Relaxed structures: TiAl

In TiAl, one Al atom in 18 was replaced by Si or Pb. All runs used one cell of 36 atoms, in which the atoms and the lattice relaxed.

Si substituting for Al in TiAl (P-6m2), 1 in 18, relaxed in r2SCAN (VASP):
{"group": "P-6m2", "cell": {"a": 8.609, "c": 9.201}, "sites": [["Al", "1b", 0, 0, 0.5], ["Al", "1c", "1/3", "2/3", 0], ["Al", "1d", "1/3", "2/3", 0.5], ["Al", "1e", "2/3", "1/3", 0], ["Al", "1f", "2/3", "1/3", 0.5], ["Al", "6l", 0.0018, 0.3346, 0], ["Al", "6m", 0.3329, 0.0013, 0.5], ["Si", "1a", 0, 0, 0], ["Ti", "6n", 0.2169, 0.1085, 0.2459], ["Ti", "6n", 0.2232, 0.4464, 0.2504], ["Ti", "6n", 0.556, 0.112, 0.2493]]}

Si substituting for Al in TiAl (P-6m2), 1 in 18, relaxed in PBE (VASP):
{"group": "P-6m2", "cell": {"a": 8.637, "c": 9.233}, "sites": [["Al", "1b", 0, 0, 0.5], ["Al", "1c", "1/3", "2/3", 0], ["Al", "1d", "1/3", "2/3", 0.5], ["Al", "1e", "2/3", "1/3", 0], ["Al", "1f", "2/3", "1/3", 0.5], ["Al", "6l", 0.0017, 0.3344, 0], ["Al", "6m", 0.333, 0.0013, 0.5], ["Si", "1a", 0, 0, 0], ["Ti", "6n", 0.2173, 0.1086, 0.2459], ["Ti", "6n", 0.223, 0.4459, 0.2504], ["Ti", "6n", 0.5558, 0.1115, 0.2493]]}

Pb substituting for Al in TiAl (P-6m2), 1 in 18, relaxed in r2SCAN (VASP):
{"group": "P-6m2", "cell": {"a": 8.68, "c": 9.261}, "sites": [["Al", "1b", 0, 0, 0.5], ["Al", "1c", "1/3", "2/3", 0], ["Al", "1d", "1/3", "2/3", 0.5], ["Al", "1e", "2/3", "1/3", 0], ["Al", "1f", "2/3", "1/3", 0.5], ["Al", "6l", 0.3429, 0, 0], ["Al", "6m", 0.0008, 0.3348, 0.5], ["Pb", "1a", 0, 0, 0], ["Ti", "6n", 0.222, 0.444, 0.2501], ["Ti", "6n", 0.2304, 0.1152, 0.2539], ["Ti", "6n", 0.5549, 0.1099, 0.2509]]}

Pb substituting for Al in TiAl (P-6m2), 1 in 18, relaxed in PBE (VASP):
{"group": "P-6m2", "cell": {"a": 8.712, "c": 9.294}, "sites": [["Al", "1b", 0, 0, 0.5], ["Al", "1c", "1/3", "2/3", 0], ["Al", "1d", "1/3", "2/3", 0.5], ["Al", "1e", "2/3", "1/3", 0], ["Al", "1f", "2/3", "1/3", 0.5], ["Al", "6l", 0, 0.343, 0], ["Al", "6m", 0.001, 0.335, 0.5], ["Pb", "1a", 0, 0, 0], ["Ti", "6n", 0.2223, 0.4446, 0.2501], ["Ti", "6n", 0.2307, 0.1153, 0.2542], ["Ti", "6n", 0.5554, 0.1108, 0.2509]]}
